Computed properties of GaInS2 (R-3m)

GaInS2 was modelled from ScInS2 (R-3m) by replacing Sc by Ga.

r2SCAN: meta-GGA DFT (our DFT code), gave the structure
HSE06: hybrid DFT (our DFT code), relaxed for itself
PBEsol: plane-wave DFT (our DFT code), relaxed for itself

Computing times, on virtual CPUs of a shared AMD EPYC server
Method | k-points | One run
r2SCAN (our DFT code) | 12×12×12 | 55 s on 1 CPU
PBEsol (our DFT code) | 12×12×12 | 28 s on 1 CPU
r2SCAN+rVV10 (VASP) | 12×12×12 | not given
TM (VASP) | 12×12×12 | not given
HSE06 (our DFT code) | 11×11×11 | 31 s on 8 CPUs
One run is the wall time to compute the 4-atom cell from scratch, at fixed geometry with those k-points, plus any analysis of its bands, orbitals and charges, which differs between methods.

A machine-learned potential finds that this structure, once disturbed, distorts and gains at least 15 meV per atom. The formation energy's elemental references include the S8 molecule.

data_GaInS2
_symmetry_space_group_name_H-M 'R-3m'
_symmetry_Int_Tables_number 166
_cell_length_a 3.607
_cell_length_b 3.607
_cell_length_c 22.318
_cell_angle_alpha 90
_cell_angle_beta 90
_cell_angle_gamma 120
loop_
_atom_site_label
_atom_site_fract_x
_atom_site_fract_y
_atom_site_fract_z
S1 0 0 0.2729
Ga1 0 0 0
In1 0 0 0.5

Ga has 6 S at 2.48 Å.

Band gap (eV): r2SCAN gives 0.00, HSE06 gives 0.16, PBEsol gives 0.00
Formation energy (eV/atom): r2SCAN gives −0.526, HSE06 gives −0.466, PBEsol gives −0.461
Volume per atom (Å³): r2SCAN gives 20.95, HSE06 gives 20.98, PBEsol gives 20.22
Bulk modulus (GPa): PBEsol gives 60
Shear modulus (GPa): PBEsol gives 20
Debye temperature from elasticity (K): PBEsol gives 243

It has no band gap in r2SCAN.

At 0 K, r2SCAN finds it unstable, with imaginary vibration at the zone centre (down to 74i cm⁻¹), though local-orbital optB88-vdW in the program CP2K finds no imaginary vibration at the zone centre.